Relaxed structures from a DFT study of Re on Si's site in GeSi (F-43m); ordered model

They can include metastable forms, forms that only their symmetry keeps from distorting, and reference structures, such as a clean host or a free molecule. Many lattices were held, and may come from another functional.

A supercell with the defect (32 Ge, 1 Re and 31 Si atoms, charge -1), relaxed in r2SCAN:
64
Lattice="0 11.1066 0 -11.1066 0 0 0 0 11.1066" pbc="T T T"
Ge -11.099 0.007 0.007
Ge -5.555 0 0
Ge -8.337 2.77 0.007
Ge -2.774 2.777 0
Ge -5.549 5.558 0.002
Ge 0 5.551 0
Ge -8.329 8.332 0
Ge -2.781 8.326 0.002
Re -9.718 1.389 1.388
Si -4.165 1.388 1.388
Si -6.937 4.169 1.384
Si -1.393 4.169 1.393
Si -9.718 6.942 1.388
Si -4.165 6.942 1.388
Si -6.937 9.714 1.393
Si -1.392 9.714 1.384
Ge -8.337 0.007 2.77
Ge -2.774 0 2.777
Ge -11.1 2.77 2.77
Ge -5.556 2.777 2.777
Ge -8.33 5.551 2.777
Ge -2.781 5.558 2.774
Ge -5.549 8.326 2.774
Ge 0 8.332 2.777
Si -6.937 1.384 4.169
Si -1.392 1.393 4.169
Si -9.723 4.169 4.169
Si -4.165 4.163 4.162
Si -6.944 6.942 4.163
Si -1.386 6.941 4.163
Si -9.714 9.714 4.169
Si -4.165 9.721 4.163
Ge -5.549 0.002 5.558
Ge 0 0 5.551
Ge -8.329 2.777 5.551
Ge -2.781 2.774 5.558
Ge -11.104 5.558 5.558
Ge -5.555 5.552 5.552
Ge -8.332 8.326 5.558
Ge -2.775 8.331 5.552
Si -9.718 1.388 6.942
Si -4.165 1.389 6.942
Si -6.944 4.162 6.942
Si -1.386 4.162 6.942
Si -9.718 6.942 6.942
Si -4.165 6.942 6.942
Si -6.944 9.721 6.942
Si -1.386 9.721 6.942
Ge -8.33 0 8.332
Ge -2.781 0.002 8.326
Ge -5.549 2.774 8.326
Ge 0 2.777 8.332
Ge -8.332 5.558 8.326
Ge -2.775 5.552 8.331
Ge -11.104 8.326 8.326
Ge -5.555 8.331 8.331
Si -6.937 1.393 9.714
Si -1.393 1.384 9.714
Si -9.714 4.169 9.714
Si -4.165 4.162 9.721
Si -6.944 6.941 9.721
Si -1.386 6.942 9.721
Si -9.723 9.714 9.714
Si -4.165 9.721 9.721

A supercell with the defect (108 Ge, 1 Re and 107 Si atoms, charge -1), relaxed in r2SCAN:
216
Lattice="0 16.6599 0 -16.6599 0 0 0 0 16.6599" pbc="T T T"
Ge -16.654 0.006 0.011
Ge -5.551 0.001 0
Ge -13.887 2.773 0.004
Ge -8.332 2.775 0.001
Ge -2.773 2.778 -0.001
Ge -11.099 5.561 0.004
Ge -5.553 5.553 -0.001
Ge -13.884 8.328 0.001
Ge -8.327 8.333 0
Ge -2.776 8.33 -0.001
Ge -11.106 11.107 -0.001
Ge -5.556 11.104 0
Ge 0.001 11.109 0
Ge -13.882 13.887 -0.001
Ge -8.33 13.884 -0.001
Ge -2.784 13.876 0.004
Re -15.27 1.39 1.387
Si -9.725 1.387 1.389
Si -4.16 1.388 1.389
Si -12.489 4.171 1.383
Si -6.942 4.164 1.389
Si -1.393 4.167 1.393
Si -15.272 6.935 1.389
Si -9.713 6.947 1.388
Si -4.17 6.946 1.388
Si -12.496 9.718 1.389
Si -6.942 9.718 1.388
Si -1.388 9.718 1.388
Si -15.272 12.499 1.389
Si -9.714 12.49 1.388
Si -4.171 12.489 1.388
Si -12.493 15.267 1.393
Si -6.942 15.271 1.388
Si -1.395 15.265 1.383
Ge -13.894 0.006 2.77
Ge -8.331 0.001 2.775
Ge -2.773 -0.001 2.777
Ge -16.654 2.766 2.77
Ge -11.111 2.778 2.777
Ge -5.551 2.776 2.775
Ge -13.881 5.549 2.777
Ge -8.33 5.554 2.777
Ge -2.782 5.561 2.772
Ge -11.106 8.33 2.777
Ge -5.555 8.333 2.777
Ge 0.001 8.329 2.775
Ge -13.884 11.109 2.775
Ge -8.327 11.105 2.777
Ge -2.776 11.107 2.777
Ge -11.099 13.878 2.772
Ge -5.553 13.884 2.777
Ge -0.001 13.887 2.777
Si -12.493 1.384 4.17
Si -6.942 1.388 4.165
Si -1.395 1.394 4.172
Si -15.276 4.167 4.17
Si -9.721 4.162 4.162
Si -4.163 4.165 4.165
Si -12.498 6.939 4.162
Si -6.942 6.941 4.165
Si -1.389 6.94 4.165
Si -15.272 9.718 4.165
Si -9.719 9.718 4.165
Si -4.165 9.718 4.165
Si -12.495 12.497 4.165
Si -6.942 12.495 4.165
Si -1.386 12.497 4.162
Si -15.266 15.265 4.172
Si -9.72 15.271 4.165
Si -4.163 15.274 4.162
Ge -0.001 -0.001 5.549
Ge -13.882 2.778 5.55
Ge -11.099 0.005 5.558
Ge -5.553 0 5.553
Ge -8.33 2.778 5.553
Ge -2.784 2.773 5.561
Ge -16.655 5.561 5.558
Ge -11.108 5.552 5.551
Ge -5.552 5.553 5.552
Ge -13.882 8.33 5.553
Ge -8.33 8.33 5.553
Ge -2.776 8.33 5.552
Ge -11.107 11.108 5.552
Ge -5.552 11.108 5.553
Ge 0 11.107 5.553
Ge -13.887 13.876 5.561
Ge -8.33 13.884 5.552
Ge -2.774 13.885 5.551
Si -15.272 1.388 6.937
Si -9.714 1.388 6.947
Si -4.171 1.388 6.948
Si -12.498 4.162 6.94
Si -6.942 4.165 6.942
Si -1.388 4.165 6.939
Si -15.271 6.946 6.947
Si -9.72 6.94 6.94
Si -4.165 6.941 6.941
Si -12.495 9.718 6.942
Si -6.942 9.718 6.941
Si -1.388 9.718 6.942
Si -15.271 12.489 6.948
Si -9.719 12.495 6.941
Si -4.163 12.496 6.94
Si -12.495 15.272 6.939
Si -6.942 15.272 6.942
Si -1.386 15.274 6.94
Ge -13.884 0.001 8.328
Ge -8.327 0 8.332
Ge -2.776 0 8.329
Ge -11.106 2.778 8.33
Ge -5.556 2.777 8.332
Ge 0.001 2.776 8.328
Ge -13.882 5.553 8.33
Ge -8.33 5.553 8.329
Ge -2.775 5.553 8.329
Ge -11.107 8.33 8.329
Ge -5.553 8.33 8.329
Ge 0 8.333 8.332
Ge -13.883 11.104 8.332
Ge -8.33 11.107 8.329
Ge -2.776 11.108 8.329
Ge -11.107 13.884 8.329
Ge -5.552 13.884 8.329
Ge 0 13.884 8.329
Si -12.496 1.388 9.719
Si -6.942 1.389 9.719
Si -1.388 1.388 9.719
Si -15.272 4.164 9.719
Si -9.719 4.164 9.719
Si -4.165 4.165 9.718
Si -12.496 6.941 9.719
Si -6.942 6.941 9.719
Si -1.388 6.941 9.719
Si -15.271 9.718 9.719
Si -9.719 9.718 9.719
Si -4.165 9.718 9.718
Si -12.495 12.495 9.718
Si -6.942 12.495 9.718
Si -1.388 12.495 9.719
Si -15.272 15.271 9.719
Si -9.719 15.272 9.719
Si -4.165 15.272 9.719
Ge -11.106 0 11.107
Ge -5.555 0 11.104
Ge 0.001 0.001 11.108
Ge -13.884 2.776 11.109
Ge -8.327 2.777 11.104
Ge -2.776 2.778 11.107
Ge -11.107 5.553 11.107
Ge -5.553 5.553 11.107
Ge 0 5.554 11.107
Ge -13.883 8.333 11.104
Ge -8.33 8.33 11.107
Ge -2.776 8.33 11.107
Ge -11.107 11.107 11.107
Ge -5.553 11.107 11.107
Ge 0 11.105 11.104
Ge -13.882 13.884 11.107
Ge -8.33 13.884 11.107
Ge -2.776 13.884 11.107
Si -15.272 1.387 12.501
Si -9.713 1.389 12.49
Si -4.17 1.388 12.491
Si -12.495 4.164 12.497
Si -6.942 4.164 12.495
Si -1.385 4.162 12.498
Si -15.271 6.947 12.49
Si -9.719 6.94 12.496
Si -4.164 6.94 12.497
Si -12.496 9.718 12.495
Si -6.942 9.718 12.496
Si -1.388 9.718 12.495
Si -15.271 12.49 12.491
Si -9.72 12.496 12.497
Si -4.165 12.495 12.496
Si -12.498 15.274 12.498
Si -6.942 15.272 12.495
Si -1.389 15.271 12.496
Ge -13.881 -0.001 13.888
Ge -8.33 0 13.883
Ge -2.782 0.005 13.876
Ge -11.099 2.773 13.876
Ge -5.553 2.778 13.883
Ge -0.001 2.778 13.888
Ge -13.887 5.561 13.876
Ge -8.33 5.553 13.884
Ge -2.774 5.552 13.885
Ge -11.107 8.329 13.884
Ge -5.553 8.33 13.883
Ge 0 8.33 13.883
Ge -13.882 11.107 13.883
Ge -8.33 11.107 13.883
Ge -2.775 11.108 13.884
Ge -16.655 13.878 13.876
Ge -11.108 13.885 13.885
Ge -5.552 13.884 13.884
Si -12.489 1.394 15.266
Si -6.942 1.388 15.272
Si -1.393 1.384 15.269
Si -15.266 4.171 15.266
Si -9.721 4.164 15.272
Si -4.163 4.162 15.275
Si -12.495 6.939 15.272
Si -6.942 6.941 15.272
Si -1.385 6.939 15.275
Si -15.272 9.718 15.272
Si -9.719 9.718 15.272
Si -4.165 9.718 15.272
Si -12.498 12.497 15.275
Si -6.942 12.495 15.272
Si -1.388 12.497 15.272
Si -15.276 15.267 15.269
Si -9.721 15.274 15.275
Si -4.163 15.272 15.272
Ge -11.111 -0.001 16.658
Ge -0.001 5.549 16.658

A supercell with the defect (32 Ge, 1 Re and 31 Si atoms, charge -1), relaxed in HSE06 with r2SCAN's correction to the forces for the k-mesh:
64
Lattice="0 11.0927 0 -11.0927 0 0 0 0 11.0927" pbc="T T T"
Ge -11.085 0.007 0.006
Ge -8.328 2.764 0.009
Ge -5.541 5.551 0.002
Ge -2.777 8.316 0.002
Re -9.709 1.384 1.389
Si -4.16 1.386 1.387
Si -6.93 4.163 1.381
Si -1.391 4.164 1.391
Si -9.707 6.932 1.387
Si -4.161 6.932 1.387
Si -6.929 9.702 1.391
Si -1.392 9.701 1.382
Ge -8.326 0.007 2.766
Ge -2.77 0 2.773
Ge -11.086 2.767 2.766
Ge -5.548 2.775 2.772
Ge -8.318 5.544 2.772
Ge -2.777 5.551 2.77
Ge -5.542 8.316 2.77
Ge 0 8.323 2.773
Si -6.929 1.382 4.164
Si -1.392 1.391 4.165
Si -9.711 4.163 4.164
Si -4.16 4.156 4.158
Si -6.936 6.932 4.158
Si -1.385 6.932 4.158
Si -9.702 9.701 4.165
Si -4.161 9.708 4.158
Ge 0 0 5.543
Ge -8.318 2.774 5.543
Ge -5.547 5.546 5.544
Ge -11.09 5.551 5.55
Ge -2.771 8.322 5.544
Ge -5.541 0.003 5.55
Ge -2.777 2.771 5.55
Ge -8.322 8.316 5.55
Si -9.707 1.386 6.934
Si -4.161 1.386 6.934
Si -6.936 4.157 6.934
Si -1.385 4.156 6.934
Si -9.706 6.932 6.934
Si -4.16 6.932 6.934
Si -6.936 9.708 6.934
Si -1.385 9.708 6.934
Ge -8.318 0.001 8.321
Ge -2.777 0.003 8.315
Ge -5.541 2.771 8.315
Ge 0.001 2.775 8.321
Ge -2.771 5.546 8.32
Ge -8.322 5.551 8.315
Ge -11.09 8.316 8.315
Ge -5.547 8.322 8.32
Si -6.93 1.392 9.703
Si -1.391 1.382 9.702
Si -9.7 4.163 9.703
Si -4.161 4.157 9.709
Si -6.936 6.932 9.709
Si -1.385 6.932 9.709
Si -9.711 9.702 9.702
Si -4.16 9.708 9.709
Ge -5.548 0.001 11.091
Ge -2.77 2.774 11.091
Ge 0.001 5.544 11.091
Ge -8.318 8.323 11.091

A supercell with the defect (32 Ge, 1 Re and 31 Si atoms, charge -1), relaxed in PBEsol with r2SCAN's correction to the forces for the k-mesh:
64
Lattice="0 11.1205 0 -11.1205 0 0 0 0 11.1205" pbc="T T T"
Ge -11.107 0.013 0.012
Ge -5.561 0 -0.001
Ge -8.353 2.768 0.012
Ge -2.778 2.781 -0.001
Ge -5.556 5.565 0.001
Ge 0 5.559 -0.001
Ge -8.34 8.343 -0.001
Ge -2.783 8.337 0.001
Re -9.731 1.389 1.391
Si -4.171 1.389 1.391
Si -6.948 4.173 1.388
Si -1.394 4.173 1.393
Si -9.731 6.95 1.391
Si -4.171 6.95 1.391
Si -6.948 9.727 1.393
Si -1.394 9.727 1.388
Ge -8.353 0.013 2.767
Ge -2.778 0 2.78
Ge -11.107 2.768 2.767
Ge -5.561 2.781 2.78
Ge -8.34 5.559 2.78
Ge -2.783 5.565 2.778
Ge -5.556 8.337 2.778
Ge 0 8.343 2.78
Si -6.948 1.387 4.174
Si -1.394 1.392 4.174
Si -9.734 4.173 4.174
Si -4.171 4.167 4.168
Si -6.954 6.95 4.168
Si -1.388 6.95 4.168
Si -9.728 9.727 4.174
Si -4.171 9.733 4.168
Ge -5.556 0.002 5.564
Ge 0 0 5.558
Ge -8.34 2.781 5.558
Ge -2.783 2.779 5.564
Ge -11.118 5.565 5.564
Ge -5.561 5.559 5.558
Ge -8.342 8.337 5.564
Ge -2.778 8.342 5.558
Si -9.731 1.389 6.951
Si -4.171 1.389 6.951
Si -6.954 4.167 6.951
Si -1.388 4.167 6.951
Si -9.731 6.95 6.951
Si -4.171 6.95 6.951
Si -6.954 9.733 6.951
Si -1.388 9.733 6.951
Ge -8.34 0 8.342
Ge -2.783 0.002 8.336
Ge -5.556 2.779 8.336
Ge 0 2.781 8.342
Ge -8.342 5.565 8.336
Ge -2.778 5.559 8.341
Ge -11.118 8.337 8.336
Ge -5.561 8.342 8.341
Si -6.948 1.392 9.728
Si -1.394 1.387 9.728
Si -9.728 4.173 9.728
Si -4.171 4.167 9.734
Si -6.954 6.95 9.734
Si -1.388 6.95 9.734
Si -9.734 9.727 9.728
Si -4.171 9.733 9.734
